Tetragonal HfNiGe5 from first principles

This crystal was modelled from HfNiGa5 (P4/mmm) by replacing Ga by Ge.

The geometry is from PBE (GPAW, 600 eV cutoff) under symmetry constraints. Values from the machine-learned potential MACE-MPA-0 and PBEsol (VASP) follow a separate relaxation.

Computing times, on virtual CPUs of a shared server
Method | k-points | One run
PBE (GPAW) | 9×9×6 | 4.3 min on 2 CPUs
PBEsol (VASP) | 9×9×6 | not given
MACE-MPA-0 | n/a | under 1 s on 1 CPU
One run is the wall time to compute the 7-atom cell from scratch, at fixed geometry with those k-points, plus any analysis of its bands, orbitals and charges, which differs between methods.

The cell's proportions changed by 26% as it relaxed. A machine-learned potential finds that this structure, once disturbed, distorts and gains at least 121 meV per atom. The density of states is a broadened average over interpolated bands, and can be 20% or more from the value at the Fermi level itself. The properties listed below are for a state with no moment on Ni.

Method | Formation energy (eV/atom) | Volume per atom (Å³) | Density of states at E_F (states/eV per atom)
PBE | −0.010 | 17.73 | 0.58
MACE-MPA-0 | −0.025 | 18.01 | n/a
PBEsol | −0.079 | 16.99 | 0.65

It has no band gap in PBE, and the states at the Fermi level are mainly Ni d, Hf d and Ge p.

At 0 K, MACE-MPA-0 finds it unstable against strain.

data_HfNiGe5
_symmetry_space_group_name_H-M 'P4/mmm'
_symmetry_Int_Tables_number 123
_cell_length_a 3.958
_cell_length_b 3.958
_cell_length_c 7.922
_cell_angle_alpha 90
_cell_angle_beta 90
_cell_angle_gamma 90
loop_
_atom_site_label
_atom_site_fract_x
_atom_site_fract_y
_atom_site_fract_z
Ni1 0 0 0.5
Ge1 0 0.5 0.3027
Ge2 0.5 0.5 0
Hf1 0 0 0